Trigonal Er6MnSi2S14 from first principles

The starting structure is Materials Project mp-1225711.

VASP relaxed the atoms and the lattice in PBE, with PBE PAW potentials (Si, S, Mn_pv, Er_3), a 520 eV cutoff, Gaussian smearing of 0.05 eV and 3×3×4 k-points along the computed cell's own vectors. The spins are collinear and spin–orbit coupling is left out, so no moment has an orbital part. An atom's moment is the part within a sphere round it, so the atoms' moments needn't add up to the cell's. In a test, such moments on V to Ni lay typically 0.2 to 0.4 μB from measured ordered moments.

Computing times, on virtual CPUs of a shared Intel Xeon server
Method | k-points | Work | Runs | Total CPU time
PBE (VASP) | 3×3×4 | 1 cell of 23 atoms, relaxed | 3 | 91 min
A total includes any relaxation, mostly from another method's geometry, and further runs for band edges, spin states, other properties or references, whose cells and meshes can differ.

A machine-learned potential finds that the relaxed structure, once disturbed, distorts and gains about 6 meV per atom or more. The 4f electrons of Er are frozen in the core, as in Er³⁺, so no computed moment includes theirs. By Hund's rules the free ion has 9 μB, from spin and orbit together, and a crystal's field can lower that. The PBE formation energy is against the pure elements, each relaxed by the same method. It includes the fitted corrections of Wang et al. (2021) that the Materials Project uses: −0.503 eV for each S. In a test on known compounds, such values lay typically 0.05 eV per atom from measured enthalpies, and over 0.18 in one case of ten. It doesn't show whether the crystal is stable against other compounds.

The crystal is trigonal, P3 (No. 143), with a = 9.748 Å, c = 5.714 Å. These and the sites are of the conventional cell, and the computed one has 23 atoms.

Element | Site | Position | Spin moment in PBE, without the 4f electrons of Er (μB)
Si | 1b | 1/3, 2/3, 0.1595 | 0.00
Si | 1c | 2/3, 1/3, 0.6527 | 0.00
S | 1b | 1/3, 2/3, 0.5296 | 0.00
S | 1c | 2/3, 1/3, 0.0233 | 0.00
S | 3d | 0.0967, 0.2503, 0.2938 | 0.03
S | 3d | 0.2514, 0.1562, 0.7786 | 0.04
S | 3d | 0.1035, 0.5818, 0.0076 | 0.00
S | 3d | 0.5222, 0.1033, 0.5015 | 0.00
Mn | 1a | 0, 0, 0.5293 | 4.14
Er | 3d | 0.1338, 0.3593, 0.7429 | 0.02
Er | 3d | 0.3576, 0.2238, 0.2389 | 0.03

Net spin moment of the 23-atom cell, without the 4f electrons of Er: PBE gives 5.00 μB
Formation energy: PBE gives −1.873 eV/atom
Volume: PBE gives 20.44 Å³ per atom

In PBE the state given has parallel spins, and a gap at the computed k-points. Its spins started with sizes of 5 μB on Mn. The crystal was relaxed from a start with parallel spins. No other order was tried, so the true one is left open. The relaxation kept the symmetry of the atoms and their starting spins. Any distortions of under 0.02 Å were then averaged out.